Relaxed structures: Hf6FeNi

Films of Hf6FeNi with (100) faces were cut to different thicknesses. Each has the bulk's composition, and bare surfaces. Indices refer to the conventional cell of the ordered crystal (I4/mmm). On the tetragonal axes of the simpler crystal in which Fe and Ni aren't told apart, (100) is of the type {110}. The in-plane lattice was held at the bulk's, and all atoms relaxed.

Hf6FeNi (I4/mmm), relaxed in PBEsol:
{"group": "I4/mmm", "cell": {"a": 4.461, "c": 14.637}, "sites": [["Fe", "2a", 0, 0, 0], ["Hf", "4e", 0, 0, 0.2495], ["Hf", "8g", 0, 0.5, 0.1055], ["Ni", "2b", 0, 0, 0.5]]}

The (100) surface of Hf6FeNi (I4/mmm), 4.5 Å film, relaxed in r2SCAN:
16
Lattice="14.8584 0 0 0 4.4928 0 0 0 15.2304" pbc="T T F"
Hf 1.561 0 6.507
Hf 13.298 0 6.507
Hf 5.899 0 6.58
Hf 8.959 0 6.58
Ni 0 2.246 6.664
Hf 3.757 2.246 6.673
Hf 11.101 2.246 6.673
Fe 7.429 2.246 6.856
Fe 0 0 8.374
Hf 3.672 0 8.557
Ni 7.429 0 8.566
Hf 11.187 0 8.557
Hf 1.53 2.246 8.651
Hf 5.869 2.246 8.724
Hf 8.99 2.246 8.724
Hf 13.329 2.246 8.651

The (100) surface of Hf6FeNi (I4/mmm), 4.5 Å film, relaxed in PBEsol:
16
Lattice="14.6374 0 0 0 4.461 0 0 0 15.2304" pbc="T T F"
Hf 1.547 0 6.493
Hf 13.09 0 6.493
Hf 5.8 0 6.577
Hf 8.838 0 6.577
Ni 0 2.23 6.658
Hf 3.702 2.23 6.681
Hf 10.936 2.23 6.681
Fe 7.319 2.23 6.878
Fe 0 0 8.352
Hf 3.617 0 8.549
Hf 11.021 0 8.549
Ni 7.319 0 8.573
Hf 1.519 2.23 8.653
Hf 5.771 2.23 8.737
Hf 8.866 2.23 8.737
Hf 13.119 2.23 8.653

The (100) surface of Hf6FeNi (I4/mmm), 6.7 Å film, relaxed in r2SCAN:
24
Lattice="14.8584 0 0 0 4.4928 0 0 0 17.4609" pbc="T T F"
Hf 5.949 0 6.519
Hf 8.909 0 6.519
Hf 1.512 0 6.598
Hf 13.346 0 6.598
Hf 3.732 2.246 6.627
Hf 11.126 2.246 6.627
Ni 0 2.246 6.694
Fe 7.429 2.246 6.69
Fe 0 0 8.73
Hf 3.716 0 8.73
Ni 7.429 0 8.73
Hf 11.142 0 8.73
Hf 1.619 2.246 8.73
Hf 5.856 2.246 8.73
Hf 9.002 2.246 8.73
Hf 13.239 2.246 8.73
Ni 0 2.246 10.767
Hf 3.732 2.246 10.833
Fe 7.429 2.246 10.771
Hf 11.126 2.246 10.833
Hf 1.512 0 10.863
Hf 5.949 0 10.942
Hf 8.909 0 10.942
Hf 13.346 0 10.863

The (100) surface of Hf6FeNi (I4/mmm), 6.7 Å film, relaxed in PBEsol:
24
Lattice="14.6374 0 0 0 4.461 0 0 0 17.4609" pbc="T T F"
Hf 5.847 0 6.535
Hf 8.791 0 6.535
Hf 1.497 0 6.612
Hf 13.14 0 6.612
Hf 3.675 2.23 6.626
Hf 10.962 2.23 6.626
Ni 0 2.23 6.687
Fe 7.319 2.23 6.706
Fe 0 0 8.73
Hf 3.671 0 8.73
Ni 7.319 0 8.73
Hf 10.966 0 8.73
Hf 1.611 2.23 8.73
Hf 5.752 2.23 8.73
Hf 8.885 2.23 8.73
Hf 13.027 2.23 8.73
Hf 1.497 0 10.849
Hf 13.14 0 10.849
Ni 0 2.23 10.774
Hf 3.675 2.23 10.835
Fe 7.319 2.23 10.755
Hf 10.962 2.23 10.835
Hf 5.847 0 10.926
Hf 8.791 0 10.926

The (100) surface of Hf6FeNi (I4/mmm), 8.9 Å film, relaxed in r2SCAN:
32
Lattice="14.8584 0 0 0 4.4928 0 0 0 19.6913" pbc="T T F"
Hf 5.955 0 6.504
Hf 8.903 0 6.504
Hf 1.503 0 6.554
Hf 13.356 0 6.554
Ni 0 2.246 6.637
Hf 3.743 2.246 6.599
Hf 11.115 2.246 6.599
Fe 7.429 2.246 6.752
Fe 0 0 8.611
Hf 3.698 0 8.631
Hf 11.16 0 8.631
Ni 7.429 0 8.66
Hf 1.603 2.246 8.683
Hf 5.842 2.246 8.735
Hf 9.016 2.246 8.735
Hf 13.256 2.246 8.683
Hf 1.587 0 10.956
Hf 5.826 0 11.008
Hf 9.032 0 11.008
Hf 13.271 0 10.956
Ni 0 2.246 11.032
Hf 3.731 2.246 11.06
Fe 7.429 2.246 11.08
Hf 11.127 2.246 11.06
Fe 0 0 12.939
Hf 3.686 0 13.093
Ni 7.429 0 13.055
Hf 11.172 0 13.093
Hf 5.927 2.246 13.138
Hf 8.932 2.246 13.138
Hf 1.474 2.246 13.187
Hf 13.384 2.246 13.187

The (100) surface of Hf6FeNi (I4/mmm), 8.9 Å film, relaxed in PBEsol:
32
Lattice="14.6374 0 0 0 4.461 0 0 0 19.6913" pbc="T T F"
Hf 5.851 0 6.533
Hf 8.786 0 6.533
Hf 1.492 0 6.568
Hf 13.145 0 6.568
Ni 0 2.23 6.627
Hf 3.692 2.23 6.626
Hf 10.946 2.23 6.626
Fe 7.319 2.23 6.769
Fe 0 0 8.586
Hf 3.647 0 8.652
Ni 7.319 0 8.672
Hf 10.991 0 8.652
Hf 1.584 2.23 8.694
Hf 13.053 2.23 8.694
Hf 5.752 2.23 8.755
Hf 8.885 2.23 8.755
Hf 1.566 0 10.937
Hf 13.071 0 10.937
Hf 5.735 0 10.997
Hf 8.903 0 10.997
Ni 0 2.23 11.019
Hf 3.672 2.23 11.04
Hf 10.965 2.23 11.04
Fe 7.319 2.23 11.106
Fe 0 0 12.922
Hf 3.627 0 13.066
Ni 7.319 0 13.064
Hf 11.01 0 13.066
Hf 5.826 2.23 13.124
Hf 8.811 2.23 13.124
Hf 1.467 2.23 13.158
Hf 13.17 2.23 13.158

The (100) surface of Hf6FeNi (I4/mmm), 11.2 Å film, relaxed in r2SCAN:
40
Lattice="14.8584 0 0 0 4.4928 0 0 0 21.9218" pbc="T T F"
Hf 5.942 0 6.48
Hf 8.916 0 6.48
Hf 1.502 0 6.587
Hf 13.356 0 6.587
Hf 3.726 2.246 6.599
Hf 11.132 2.246 6.599
Ni 0 2.246 6.671
Fe 7.429 2.246 6.704
Hf 3.707 0 8.641
Ni 7.429 0 8.584
Hf 11.152 0 8.641
Fe 0 0 8.682
Hf 1.601 2.246 8.717
Hf 5.855 2.246 8.71
Hf 9.004 2.246 8.71
Hf 13.257 2.246 8.717
Hf 1.589 0 10.961
Hf 5.888 0 10.961
Hf 8.97 0 10.961
Hf 13.269 0 10.961
Ni 0 2.246 10.961
Hf 3.725 2.246 10.961
Fe 7.429 2.246 10.961
Hf 11.133 2.246 10.961
Fe 0 0 13.24
Hf 1.601 2.246 13.205
Hf 5.855 2.246 13.212
Hf 9.004 2.246 13.212
Hf 13.257 2.246 13.205
Hf 3.707 0 13.28
Ni 7.429 0 13.337
Hf 11.152 0 13.28
Fe 7.429 2.246 15.218
Hf 1.502 0 15.335
Hf 13.356 0 15.335
Ni 0 2.246 15.251
Hf 3.726 2.246 15.323
Hf 11.132 2.246 15.323
Hf 5.942 0 15.441
Hf 8.916 0 15.441

The (100) surface of Hf6FeNi (I4/mmm), 11.2 Å film, relaxed in PBEsol:
40
Lattice="14.6374 0 0 0 4.461 0 0 0 21.9218" pbc="T T F"
Hf 5.84 0 6.509
Hf 8.798 0 6.509
Hf 1.489 0 6.599
Hf 13.148 0 6.599
Hf 3.67 2.23 6.626
Hf 10.968 2.23 6.626
Ni 0 2.23 6.669
Fe 7.319 2.23 6.739
Ni 7.319 0 8.607
Fe 0 0 8.653
Hf 3.65 0 8.66
Hf 10.987 0 8.66
Hf 1.578 2.23 8.73
Hf 5.76 2.23 8.733
Hf 8.877 2.23 8.733
Hf 13.059 2.23 8.73
Hf 1.565 0 10.961
Hf 5.79 0 10.961
Hf 8.848 0 10.961
Hf 13.073 0 10.961
Ni 0 2.23 10.961
Hf 3.665 2.23 10.961
Fe 7.319 2.23 10.961
Hf 10.973 2.23 10.961
Hf 1.578 2.23 13.192
Hf 5.76 2.23 13.189
Hf 8.877 2.23 13.189
Hf 13.059 2.23 13.192
Fe 0 0 13.269
Hf 3.65 0 13.261
Ni 7.319 0 13.315
Hf 10.987 0 13.261
Fe 7.319 2.23 15.183
Hf 1.489 0 15.323
Hf 13.148 0 15.323
Ni 0 2.23 15.253
Hf 3.67 2.23 15.296
Hf 10.968 2.23 15.296
Hf 5.84 0 15.413
Hf 8.798 0 15.413
